Relaxed structures: Mg2AsI

In Mg2AsI at 2 GPa, every Mg atom was replaced by Ni, Zn or Cd. Each began in the structure of Mg2AsI, and the atoms and the lattice relaxed at 2 GPa within its symmetry.

Ni2AsI (R3m), at 2 GPa, relaxed in PBE (VASP):
{"group": "R3m", "cell": {"a": 3.876, "c": 19.285}, "sites": [["As", "3a", 0, 0, 0.126], ["I", "3a", 0, 0, 0.6228], ["Ni", "3a", 0, 0, 0.0098], ["Ni", "3a", 0, 0, 0.4914]]}

Zn2AsI (R3m), at 2 GPa, relaxed in PBE (VASP):
{"group": "R3m", "cell": {"a": 4.178, "c": 21.355}, "sites": [["As", "3a", 0, 0, 0.1335], ["I", "3a", 0, 0, 0.6232], ["Zn", "3a", 0, 0, 0.0231], ["Zn", "3a", 0, 0, 0.4703]]}

Cd2AsI (R3m), at 2 GPa, relaxed in PBE (VASP):
{"group": "R3m", "cell": {"a": 4.498, "c": 22.308}, "sites": [["As", "3a", 0, 0, 0.1362], ["Cd", "3a", 0, 0, 0.0219], ["Cd", "3a", 0, 0, 0.4714], ["I", "3a", 0, 0, 0.6205]]}
